Relaxed structures: GaAs

In GaAs, every As atom was replaced by P or Sb. Each began in the structure of GaAs, and the atoms and the lattice relaxed within its symmetry.

GaP (P63mc), held on the lattice of GaAs, relaxed in PBEsol (Quantum ESPRESSO):
{"group": "P6_3mc", "cell": {"a": 3.994, "c": 6.581}, "sites": [["Ga", "2b", "1/3", "2/3", 0.9997], ["P", "2b", "1/3", "2/3", 0.3743]]}
